RuMoS4Cl (P4/nmm)

RuMoS4Cl was modelled from FeMoO4Cl (P4/nmm) by replacing O by S, then replacing Fe by Ru.

rVV10: plane-wave DFT (our DFT code), gave the structure
HSE06: hybrid DFT (our DFT code), at the rVV10 geometry

Computing times, on virtual CPUs of a shared AMD EPYC server
Method | k-points | One run
rVV10 (our DFT code) | 4×4×6 | 57 s on 1 CPU
r2SCAN+rVV10 (our DFT code) | 4×4×6 | 60 s on 1 CPU
HSE06 (our DFT code) | 4×4×6 | 2 min on 6 CPUs
PBEsol+DMFT (w2dynamics) | 8×4×4 | not given
One run is the wall time to compute the 14-atom cell from scratch, at fixed geometry with those k-points, plus any analysis of its bands, orbitals and charges, which differs between methods. DMFT's k-points and times are for primitive cells, which can have fewer atoms, and one run covers its bands and all the iterations of its loop.

An atom moved by 0.8 Å as the cell relaxed, so its bonds may not be those that it was built with. A machine-learned potential finds that this structure, once disturbed, distorts and gains at least 13 meV per atom. The formation energy's elemental references include the S8 molecule. HSE06 tends to make a metal's bands too wide and its moments too large, so a GGA is often nearer to measurement. The density of states is a broadened average over interpolated bands, and can be 20% or more from the value at the Fermi level itself. The geometry comes from the rVV10 functional, which tends to make lattice constants too large, by up to about 3%.

The crystal is tetragonal (P4/nmm). Its primitive cell in POSCAR format:
RuMoS4Cl
1.0
8.0564 0 0
0 8.0564 0
0 0 5.1367
S Cl Ru Mo
8 2 2 2
Direct
0.5 0.2879 0.2732
0 0.2121 0.7268
0.2121 0 0.2732
0.2879 0.5 0.7268
0.5 0.7121 0.2732
0 0.7879 0.7268
0.7879 0 0.2732
0.7121 0.5 0.7268
0.5 0 0.7744
0 0.5 0.2256
0.5 0 0.2845
0 0.5 0.7155
0 0 0
0.5 0.5 0

Formation energy (eV/atom): rVV10 gives −0.354
Volume per atom (Å³): rVV10 gives 23.81
Density of states within 0.4 eV of E_F (states/eV per atom): rVV10 gives 0.69, HSE06 gives 0.45
Highest phonon at Γ (cm⁻¹): rVV10 gives 487

It has no band gap in rVV10, and the states at the Fermi level are mainly S p and Ru d. It has none in HSE06 either. Local-orbital vdW-DF2 in the program SIESTA disagrees on the formation energy, giving −0.626 eV/atom. VdW-DF2 in the program VASP disagrees on the volume per atom, giving 25.48 Å³. Dynamical mean-field theory (PBEsol+DMFT in w2dynamics; U = 3.7 eV and J = 0.53 eV on Mo d; U = 4.8 eV and J = 0.62 eV on Ru d; a static U of 4 eV on Cl p and 3 eV on S p) describes the paramagnet at 600 K. Such results depend on U and J, and some true Mott insulators stay metals. The paramagnet is a Fermi liquid. It has a mass enhancement of 1.2 and no large unscreened d moment.

At 0 K, rVV10 finds it unstable, with imaginary vibration at the zone centre (down to 79i cm⁻¹).